Orthorhombic AuCuSn2 from first principles

The starting structure is that of AuSn (P6_3/mmc), with 1/2 of the Au replaced by Cu in one ordered arrangement.

LDA: plane-wave DFT (Quantum ESPRESSO), gave the structure
PET-OMat-S: machine-learned potential, relaxed for itself

Computing times, on virtual CPUs of a shared server
Method | k-points | One run
LDA (Quantum ESPRESSO) | 8×8×8 | 5.5 min on 16 CPUs
PET-OMat-S | n/a | under 1 s on 1 CPU
One run is the wall time to compute the 8-atom cell from scratch, at fixed geometry with those k-points, plus any analysis of its bands, orbitals and charges, which differs between methods.

The density of states is a broadened average over interpolated bands, and can be 20% or more from the value at the Fermi level itself.

Formation energy (eV/atom): LDA gives −0.141, PET-OMat-S gives −0.118
Volume per atom (Å³): LDA gives 19.84, PET-OMat-S gives 21.70
Bulk modulus (GPa): PET-OMat-S gives 75
Density of states at E_F (states/eV per atom): LDA gives 0.29

It has no band gap in LDA.

At 0 K, PET-OMat-S finds no imaginary vibration in a supercell of 64 atoms.

The crystal is orthorhombic (Imm2). Its primitive cell in extended XYZ format, in Å:
8
Lattice="-2.1118 5.1889 3.6208 2.1118 -5.1889 3.6208 2.1118 5.1889 -3.6208" pbc="T T T"
Cu 2.112 -1.217 3.565
Cu 2.112 1.217 3.565
Sn 0 2.481 4.799
Sn 0 0 2.516
Sn 2.112 2.708 1.178
Sn 0 5.189 2.353
Au 0 8.999 0.064
Au 0 1.379 0.064